Relaxed structures from a DFT study of interstitial Ar in InAs (F-43m)

They can include metastable forms and reference structures, such as a clean host or a free molecule. Learned potentials proposed many of the starting structures, and made any amorphous part.

A periodic cell (ArAs27In27), relaxed in r2SCAN+rVV10:
55
Lattice="9.1235 0 -9.1235 0 9.1235 -9.1235 9.1235 9.1235 0" pbc="T T T"
As 13.689 13.678 -16.765
As 10.645 10.641 -16.727
As 16.726 16.719 -16.729
As 10.646 7.594 -13.697
As 7.591 10.648 -13.698
As 13.682 10.6 -13.681
As 10.605 13.682 -13.687
Ar 13.685 13.697 -13.682
As 16.758 13.683 -13.689
As 13.683 16.769 -13.69
In 12.161 6.089 -12.161
In 9.123 9.129 -12.214
In 9.122 15.201 -12.165
In 6.186 6.2 -12.059
In 12.06 12.062 -12.055
As 10.653 4.541 -10.655
As 4.553 10.647 -10.655
As 7.597 13.687 -10.651
As 13.695 7.591 -10.649
As 7.681 7.673 -10.567
As 10.573 10.567 -10.574
As 16.724 10.642 -10.647
As 13.683 13.684 -10.605
As 10.644 16.721 -10.647
In 6.08 3.043 -9.122
In 9.128 6.024 -9.126
In 3.042 6.079 -9.118
In 6.035 9.124 -9.122
In 12.216 9.125 -9.121
In 3.049 12.164 -9.124
In 9.124 12.207 -9.122
In 6.084 15.199 -9.127
As 10.567 7.671 -7.681
As 7.673 10.565 -7.671
As 7.596 4.545 -7.598
As 4.551 7.592 -7.599
As 13.694 10.65 -7.595
As 10.649 13.688 -7.598
In 12.063 6.189 -6.192
In 6.187 12.052 -6.181
In 6.082 0.004 -6.084
In 3.045 3.046 -6.08
In 9.123 3.043 -6.079
In 0.005 6.077 -6.081
In 6.088 6.087 -6.087
In 3.045 9.121 -6.079
In 9.127 9.122 -6.029
As 4.562 4.568 -4.562
As 7.598 7.591 -4.552
As 10.652 10.652 -4.554
In 3.043 0.006 -3.043
In 6.083 3.043 -3.041
In 6.082 9.118 -3.041
In 9.123 12.169 -3.048
In 0.002 0.001 -0.001

A periodic cell (ArAs64In64), relaxed in r2SCAN+rVV10:
129
Lattice="-12.1647 0 12.1647 0 12.1647 12.1647 -12.1647 12.1647 0" pbc="T T T"
In -6.083 6.082 0.017
In -9.124 9.122 0.018
In -6.076 3.039 3.04
In -9.123 6.081 3.041
In -3.04 6.075 3.04
In -12.166 9.128 3.04
In -6.082 9.123 3.041
In -9.13 12.166 3.041
As -4.561 4.56 4.562
As -7.603 7.602 4.562
As -10.645 10.643 4.561
As -13.685 13.684 4.556
In -6.082 0.017 6.081
In -9.123 3.041 6.082
In -3.04 3.039 6.076
In -12.165 6.081 6.083
In -6.082 6.081 6.082
In -0.017 6.08 6.083
In -15.189 9.121 6.082
In -9.124 9.124 6.082
In -3.041 9.123 6.082
In -12.166 12.165 6.077
In -6.082 12.164 6.083
In -9.123 15.189 6.084
As -7.603 4.561 7.603
As -10.644 7.602 7.603
As -4.562 7.602 7.603
As -13.675 10.646 7.599
As -7.603 10.643 7.603
As -16.723 13.693 7.599
As -10.647 13.674 7.599
As -13.694 16.721 7.599
In -9.124 0.017 9.124
In -12.166 3.039 9.13
In -6.082 3.041 9.123
In -15.19 6.082 9.123
In -9.124 6.081 9.124
In -3.041 6.081 9.123
In -12.165 9.122 9.124
In -6.082 9.124 9.124
In -0.017 9.122 9.124
In -15.18 12.189 9.103
In -9.123 12.164 9.124
In -3.039 12.165 9.13
In -12.189 15.179 9.104
In -6.082 15.188 9.125
In -18.135 9.239 9.237
In -9.238 18.134 9.239
As -10.644 4.56 10.644
As -13.675 7.597 10.648
As -7.603 7.602 10.644
As -10.64 10.639 10.641
As -4.561 10.643 10.645
As -19.771 13.694 10.647
As -7.598 13.674 10.648
As -16.729 16.729 10.641
As -13.694 19.769 10.648
As -16.642 10.728 10.729
As -13.684 13.684 10.653
As -10.728 16.64 10.729
In -9.129 3.039 12.166
In -12.166 6.075 12.166
In -6.083 6.081 12.165
In -15.181 9.101 12.189
In -9.124 9.122 12.165
In -3.039 9.127 12.166
In -18.268 12.189 12.191
In -12.159 12.156 12.16
In -6.076 12.164 12.167
In -15.212 15.209 12.159
In -9.103 15.179 12.19
In -12.19 18.265 12.191
As -13.685 4.555 13.685
As -16.722 7.597 13.695
As -10.647 7.596 13.676
As -19.772 10.646 13.695
As -13.685 10.649 13.685
As -7.598 10.645 13.676
As -22.814 13.684 13.685
As -16.717 13.684 13.686
As -10.652 13.683 13.685
As -4.556 13.684 13.685
As -19.771 16.721 13.676
As -13.685 16.714 13.686
As -7.598 16.721 13.694
As -16.722 19.769 13.676
As -10.648 19.77 13.695
As -13.685 22.813 13.685
In -9.122 6.08 15.189
In -12.189 9.101 15.181
In -6.081 9.121 15.189
In -15.211 12.157 15.212
In -9.103 12.188 15.181
In -24.323 15.212 15.213
In -18.267 15.179 15.182
In -12.158 15.209 15.212
In -15.18 18.265 15.181
In -15.212 24.322 15.213
As -10.728 10.727 16.642
As -16.641 16.64 16.643
As -13.694 7.597 16.723
As -16.73 10.639 16.73
As -19.772 13.674 16.724
As -13.685 13.683 16.718
As -7.599 13.694 16.722
As -22.803 16.73 16.732
As -10.641 16.729 16.73
As -19.766 19.765 16.67
As -13.675 19.77 16.723
As -16.731 22.802 16.732
In -9.236 9.235 18.132
In -18.133 18.131 18.136
In -12.19 12.188 18.268
In -15.181 15.179 18.269
As -13.694 10.646 19.772
As -16.723 13.674 19.773
As -10.648 13.694 19.771
As -19.768 16.67 19.77
As -13.676 16.722 19.772
As -22.866 19.766 19.767
Ar -19.768 19.769 19.768
As -16.671 19.767 19.768
As -19.768 22.866 19.766
As -13.685 13.684 22.814
As -16.732 16.731 22.804
As -22.803 22.802 22.803
As -19.767 19.768 22.866
In -15.212 15.212 24.323
In -24.323 24.322 24.323

A periodic cell (ArAs27In27), relaxed in r2SCAN+rVV10:
55
Lattice="9.1235 0 -9.1235 0 9.1235 -9.1235 9.1235 9.1235 0" pbc="T T T"
As 10.655 10.64 -16.728
As 13.696 13.674 -16.742
As 16.727 16.711 -16.727
In 12.164 9.124 -15.198
As 10.545 13.58 -13.787
As 13.772 16.816 -13.781
As 10.642 7.601 -13.684
As 7.599 10.638 -13.674
As 13.696 10.629 -13.691
As 16.738 13.676 -13.696
In 6.127 6.085 -12.165
In 12.164 6.086 -12.162
In 9.128 9.125 -12.162
In 12.171 12.124 -12.158
Ar 12.162 15.2 -12.164
As 16.728 10.643 -10.657
As 10.643 4.56 -10.645
As 7.611 7.611 -10.637
As 13.685 7.6 -10.644
As 10.637 10.63 -10.634
As 4.571 10.651 -10.635
As 7.594 13.675 -10.636
As 10.553 16.823 -10.557
As 13.787 13.594 -10.542
In 9.069 0.052 -9.07
In 6.142 2.983 -9.065
In 12.164 3.044 -9.125
In 3.046 6.092 -9.077
In 9.126 6.086 -9.125
In 6.087 9.128 -9.117
In 12.167 9.123 -9.123
In 9.125 12.164 -9.12
As 7.604 4.571 -7.602
As 4.57 7.614 -7.588
As 10.637 7.609 -7.614
As 7.604 10.643 -7.601
As 13.673 10.643 -7.603
As 10.636 13.679 -7.596
In 6.137 0.051 -6.139
In 3.043 3.049 -6.08
In 9.064 2.977 -6.14
In 0.005 6.085 -6.08
In 6.081 6.083 -6.077
In 12.164 6.077 -6.128
In 9.123 9.124 -6.085
In 6.084 12.165 -6.082
As 4.559 4.562 -4.559
As 7.593 7.61 -4.568
As 10.635 10.652 -4.574
In 3.046 0.049 -3.043
In 0.004 3.046 -3.04
In 6.082 3.046 -3.04
In 9.086 6.08 -3.046
In 6.083 9.122 -3.038
In 6.084 6.086 -0.004

A periodic cell (ArAs27In27), relaxed in HSE06:
55
Lattice="9.1235 0 -9.1235 0 9.1235 -9.1235 9.1235 9.1235 0" pbc="T T T"
As 13.688 13.681 -16.779
As 10.646 10.64 -16.726
As 16.726 16.722 -16.728
As 10.645 7.595 -13.692
As 7.596 10.647 -13.693
As 13.685 10.591 -13.683
As 10.594 13.683 -13.684
Ar 13.686 13.696 -13.683
As 16.776 13.684 -13.688
As 13.683 16.782 -13.689
In 12.161 6.087 -12.161
In 9.122 9.125 -12.207
In 6.184 6.194 -12.062
In 12.064 12.065 -12.059
As 10.65 4.548 -10.651
As 4.557 10.646 -10.652
As 13.691 7.594 -10.645
As 7.673 7.665 -10.575
As 10.582 10.576 -10.585
As 16.725 10.64 -10.647
As 7.6 13.682 -10.648
As 13.682 13.685 -10.592
As 10.644 16.722 -10.646
In 6.08 3.04 -9.119
In 9.125 6.03 -9.125
In 3.039 6.08 -9.113
In 6.042 9.123 -9.124
In 12.206 9.125 -9.122
In 9.124 12.195 -9.121
As 10.576 7.662 -7.674
As 7.662 10.575 -7.662
As 7.598 4.548 -7.599
As 4.555 7.596 -7.6
As 13.691 10.648 -7.598
As 10.648 13.684 -7.599
In 12.064 6.188 -6.188
In 6.184 12.061 -6.181
In 6.084 0.008 -6.085
In 3.044 3.043 -6.081
In 9.12 3.04 -6.08
In 0.009 6.079 -6.085
In 6.088 6.086 -6.087
In 3.042 9.115 -6.08
In 9.128 9.123 -6.042
As 4.562 4.566 -4.562
As 7.601 7.596 -4.556
As 10.65 10.649 -4.558
In 3.04 0.01 -3.042
In 0.005 3.041 -3.044
In 6.083 3.042 -3.042
In 9.115 6.079 -3.039
In 6.082 9.113 -3.04
In 0.002 0 -0.001
In 3.045 3.039 -0.006
In 6.086 6.078 -0.009

A periodic cell (ArAs27In27), relaxed in DD-RSH-CAM:
55
Lattice="9.1235 0 -9.1235 0 9.1235 -9.1235 9.1235 9.1235 0" pbc="T T T"
As 13.688 13.681 -16.776
As 10.646 10.64 -16.726
As 16.726 16.722 -16.728
As 10.645 7.595 -13.693
As 7.595 10.648 -13.694
As 13.685 10.594 -13.683
As 10.596 13.683 -13.684
Ar 13.686 13.696 -13.683
As 16.773 13.684 -13.688
As 13.683 16.779 -13.689
In 12.161 6.087 -12.161
In 9.122 9.125 -12.209
In 6.184 6.194 -12.062
In 12.064 12.066 -12.06
As 10.651 4.547 -10.652
As 4.556 10.647 -10.653
As 13.691 7.594 -10.645
As 7.675 7.666 -10.574
As 10.581 10.575 -10.583
As 16.725 10.64 -10.647
As 7.6 13.682 -10.649
As 13.683 13.686 -10.595
As 10.644 16.722 -10.646
In 6.08 3.04 -9.12
In 9.126 6.028 -9.125
In 3.039 6.08 -9.114
In 6.04 9.123 -9.124
In 12.208 9.125 -9.121
In 9.124 12.196 -9.121
As 10.574 7.664 -7.675
As 7.663 10.573 -7.663
As 7.597 4.547 -7.598
As 4.554 7.595 -7.6
As 13.692 10.649 -7.597
As 10.648 13.685 -7.598
In 12.064 6.188 -6.188
In 6.184 12.061 -6.18
In 6.084 0.007 -6.085
In 3.044 3.043 -6.081
In 9.121 3.04 -6.08
In 0.008 6.079 -6.085
In 6.088 6.086 -6.087
In 3.043 9.116 -6.08
In 9.128 9.123 -6.04
As 4.562 4.567 -4.562
As 7.601 7.596 -4.556
As 10.651 10.65 -4.557
In 3.04 0.009 -3.042
In 0.004 3.041 -3.045
In 6.082 3.042 -3.042
In 9.116 6.079 -3.04
In 6.082 9.114 -3.04
In 0.002 0 -0.001
In 3.045 3.039 -0.005
In 6.086 6.077 -0.008
